Relaxed structures: LiBiCl2Br2

One point defect at a time was put into LiBiCl2Br2: Li vacancy; Cl vacancy; Br-on-Cl antisite. The perfect cell has 24 atoms. Its lattice was held, and the atoms relaxed.

A neutral Li vacancy in LiBiCl2Br2 (Cmmm), 24-atom cell, spin-polarized, relaxed in PBE+D3(BJ):
{"group": "Immm", "cell": {"a": 8.548, "b": 9.87, "c": 16.1}, "sites": [["Bi", "4j", 0, 0.5, 0.1205], ["Bi", "4j", 0, 0.5, 0.3708], ["Br", "4g", 0, 0.2891, 0], ["Br", "4h", 0, 0.2964, 0.5], ["Br", "8l", 0, 0.2908, 0.2493], ["Cl", "8m", 0.1842, 0, 0.379], ["Cl", "8m", 0.1894, 0, 0.1348], ["Li", "2c", 0, 0, 0.5], ["Li", "4i", 0, 0, 0.2566]]}

A neutral Br-on-Cl antisite in LiBiCl2Br2 (Cmmm), 24-atom cell, relaxed in PBE+D3(BJ):
{"group": "Imm2", "cell": {"a": 9.87, "b": 16.1, "c": 8.548}, "sites": [["Bi", "2a", 0, 0, 0.4995], ["Bi", "2b", 0, 0.5, 0.5098], ["Bi", "4d", 0, 0.2502, 0.4959], ["Br", "2b", 0, 0.5, 0.1855], ["Br", "8e", 0.2085, 0.1253, 0.5003], ["Br", "8e", 0.2092, 0.3747, 0.5076], ["Cl", "2a", 0, 0, 0.1838], ["Cl", "2a", 0, 0, 0.8154], ["Cl", "2b", 0, 0.5, 0.8246], ["Cl", "4d", 0, 0.2468, 0.8128], ["Cl", "4d", 0, 0.2489, 0.1811], ["Li", "4d", 0, 0.1234, 0.9977], ["Li", "4d", 0, 0.368, 0.9874]]}
